Crystal record: VFe6Ir (P4/mmm)

The starting structure is a calculated one from the Open Quantum Materials Database.

PBEsol: plane-wave DFT (VASP), gave the structure
SevenNet-0: machine-learned potential, relaxed for itself

Computing times, on virtual CPUs of a shared Intel Xeon server
Method | k-points | One run
PBEsol (VASP) | 9×9×7 | not given
r2SCAN+SOC (VASP) | 9×9×7 | not given
OFR2 (VASP) | 9×9×7 | not given
r2SCAN (VASP) | 9×9×7 | not given
SevenNet-0 | n/a | under 1 s on 1 CPU
PBEsol+DMFT (w2dynamics) | 12×12×8 | 9.9 min on 16 CPUs
One run is the wall time to compute the 8-atom cell from scratch, at fixed geometry with those k-points, plus any analysis of its bands, orbitals and charges, which differs between methods. DMFT's k-points and times are for primitive cells, which can have fewer atoms, and one run covers its bands and all the iterations of its loop.

Bulk VFe6Ir was computed with parallel spins. At its relaxed geometry under PBEsol, the lower of two antiparallel starts ends about 60 meV per magnetic atom higher, and no other order was tried.

Property | Method and value
Formation energy (eV/atom) | SevenNet-0 gives −0.148
Volume per atom (Å³) | SevenNet-0 gives 12.05
Bulk modulus (GPa) | SevenNet-0 gives 192

Dynamical mean-field theory (PBEsol+DMFT in w2dynamics; U = 6.6 eV and J = 0.82 eV on Fe d; U = 4.9 eV and J = 0.64 eV on V d) describes the paramagnet at 600 K. Such results depend on U and J. The paramagnet is a bad metal, in which d electrons of Fe scatter too strongly to form quasiparticles, so it has no mass enhancement. It has unscreened d moments of up to 2.0 μB.

At 0 K, SevenNet-0 finds it unstable, with imaginary vibration in a supercell of 64 atoms (down to 57i cm⁻¹).

data_VFe6Ir
_symmetry_space_group_name_H-M 'P4/mmm'
_symmetry_Int_Tables_number 123
_cell_length_a 4.024
_cell_length_b 4.024
_cell_length_c 5.759
_cell_angle_alpha 90
_cell_angle_beta 90
_cell_angle_gamma 90
loop_
_atom_site_label
_atom_site_fract_x
_atom_site_fract_y
_atom_site_fract_z
V1 0 0 0
Fe1 0 0 0.5
Fe2 0.5 0.5 0
Fe3 0 0.5 0.242
Ir1 0.5 0.5 0.5